Relaxed structures: HfWO4

In HfWO4, one Hf atom in 4 was replaced by Y, Nb or La. All runs used one cell of 24 atoms, in which the atoms and the lattice relaxed.

Y substituting for Hf in HfWO4 (P4/mmm), 1 in 4, relaxed in PBEsol (VASP):
{"group": "I4/mmm", "cell": {"a": 7.102, "c": 9.81}, "sites": [["Hf", "2b", 0, 0, 0.5], ["Hf", "4c", 0, 0.5, 0], ["O", "16n", 0, 0.2468, 0.372], ["O", "16n", 0, 0.2616, 0.136], ["W", "8f", 0.25, 0.25, 0.25], ["Y", "2a", 0, 0, 0]]}

Nb substituting for Hf in HfWO4 (P4/mmm), 1 in 4, relaxed in PBEsol (VASP):
{"group": "I4/mmm", "cell": {"a": 7.051, "c": 9.748}, "sites": [["Hf", "2b", 0, 0, 0.5], ["Hf", "4c", 0, 0.5, 0], ["Nb", "2a", 0, 0, 0], ["O", "16n", 0, 0.2479, 0.13], ["O", "16n", 0, 0.2503, 0.371], ["W", "8f", 0.25, 0.25, 0.25]]}

La substituting for Hf in HfWO4 (P4/mmm), 1 in 4, relaxed in PBEsol (VASP):
{"group": "I4/mmm", "cell": {"a": 7.149, "c": 9.895}, "sites": [["Hf", "2b", 0, 0, 0.5], ["Hf", "4c", 0, 0.5, 0], ["La", "2a", 0, 0, 0], ["O", "16n", 0, 0.2451, 0.3732], ["O", "16n", 0, 0.2699, 0.1406], ["W", "8f", 0.25, 0.25, 0.25]]}
